Relaxed structures: Nb2VMo

One point defect at a time was put into Nb2VMo: Mo-on-V antisite; Nb-on-Mo antisite. The perfect cell has 32 atoms. Its lattice was held, and the atoms relaxed.

A neutral Mo-on-V antisite in Nb2VMo (Fm-3m), 32-atom cell, relaxed in r2SCAN:
{"group": "Fm-3m", "cell": {"a": 12.751}, "sites": [["Mo", "4a", 0, 0, 0], ["Mo", "8c", 0.25, 0.25, 0.25], ["Mo", "24e", 0, 0, 0.2521], ["Nb", "32f", 0.125, 0.125, 0.125], ["Nb", "32f", 0.1252, 0.1252, 0.3748], ["V", "4b", 0, 0, 0.5], ["V", "24d", 0, 0.25, 0.25]]}

A neutral Mo-on-V antisite in Nb2VMo (Fm-3m), 32-atom cell, relaxed in PBEsol:
{"group": "Fm-3m", "cell": {"a": 12.645}, "sites": [["Mo", "4a", 0, 0, 0], ["Mo", "8c", 0.25, 0.25, 0.25], ["Mo", "24e", 0, 0, 0.2519], ["Nb", "32f", 0.1251, 0.1251, 0.1251], ["Nb", "32f", 0.1252, 0.1252, 0.3748], ["V", "4b", 0, 0, 0.5], ["V", "24d", 0, 0.25, 0.25]]}

A neutral Nb-on-Mo antisite in Nb2VMo (Fm-3m), 32-atom cell, relaxed in r2SCAN:
{"group": "Fm-3m", "cell": {"a": 12.751}, "sites": [["Mo", "4a", 0, 0, 0], ["Mo", "24d", 0, 0.25, 0.25], ["Nb", "4b", 0, 0, 0.5], ["Nb", "32f", 0.1245, 0.1245, 0.1245], ["Nb", "32f", 0.1266, 0.1266, 0.3734], ["V", "8c", 0.25, 0.25, 0.25], ["V", "24e", 0, 0, 0.2508]]}

A neutral Nb-on-Mo antisite in Nb2VMo (Fm-3m), 32-atom cell, relaxed in PBEsol:
{"group": "Fm-3m", "cell": {"a": 12.645}, "sites": [["Mo", "4a", 0, 0, 0], ["Mo", "24d", 0, 0.25, 0.25], ["Nb", "4b", 0, 0, 0.5], ["Nb", "32f", 0.1246, 0.1246, 0.1246], ["Nb", "32f", 0.1264, 0.1264, 0.3736], ["V", "8c", 0.25, 0.25, 0.25], ["V", "24e", 0, 0, 0.2505]]}
